Computed properties of Pd2NiGe4 (R-3m)

This crystal was modelled from Pd2NiSn4 (R-3m) by replacing Sn by Ge.

Method
r2SCAN: meta-GGA DFT (our DFT code), gave the structure
HSE06: hybrid DFT (our DFT code), at the r2SCAN geometry
PBEsol: plane-wave DFT (our DFT code), relaxed for itself
SevenNet-l3i5: machine-learned potential, relaxed for itself

Computing times, on virtual CPUs of a shared AMD EPYC server
Method | k-points | One run
r2SCAN (our DFT code) | 11×11×11 | 93 s on 1 CPU
r2SCAN (VASP) | 11×11×11 | not given
PBEsol (our DFT code) | 11×11×11 | 58 s on 1 CPU
r2SCAN+rVV10 (our DFT code) | 11×11×11 | 59 s on 1 CPU
HSE06 (our DFT code) | 9×9×9 | 42 s on 12 CPUs
HSEsol (our DFT code) | 9×9×9 | 42 s on 12 CPUs
SevenNet-l3i5 | n/a | under 1 s on 1 CPU
One run is the wall time to compute the 7-atom cell from scratch, at fixed geometry with those k-points, plus any analysis of its bands, orbitals and charges, which differs between methods.

The properties listed below are for a state with no moment on Ni. HSE06 tends to make a metal's bands too wide and its moments too large, so a GGA is often nearer to measurement. The density of states is a broadened average over interpolated bands, and can be 20% or more from the value at the Fermi level itself.

Properties
Property | Method and value
Formation energy (eV/atom) | r2SCAN gives −0.197, PBEsol gives −0.294, SevenNet-l3i5 gives −0.284
Volume per atom (Å³) | r2SCAN gives 16.40, PBEsol gives 16.18, SevenNet-l3i5 gives 16.61
Bulk modulus (GPa) | SevenNet-l3i5 gives 107
Density of states at E_F (states/eV per atom) | r2SCAN gives 0.37, HSE06 gives 0.30, PBEsol gives 0.39
Highest phonon at Γ (cm⁻¹) | PBEsol gives 285, SevenNet-l3i5 gives 254

It has no band gap in r2SCAN. It has none in HSE06 or HSEsol either.

Stability
At 0 K, PBEsol finds no imaginary vibration at the zone centre, though SevenNet-l3i5 finds it unstable, with imaginary vibration in a supercell of 28 atoms (down to 44i cm⁻¹).

Structure
The crystal is trigonal (R-3m). Its primitive cell in extended XYZ format, in Å:
7
Lattice="-1.9291 3.3413 0 1.9291 3.3413 0 -1.9291 -1.1138 -8.9031" pbc="T T T"
Ni 0 0 0
Pd 0 2.228 -6.362
Pd -1.929 3.341 -2.541
Ge 0 2.228 -3.692
Ge -1.929 3.341 -5.211
Ge -1.929 1.114 -7.885
Ge 0 4.455 -1.018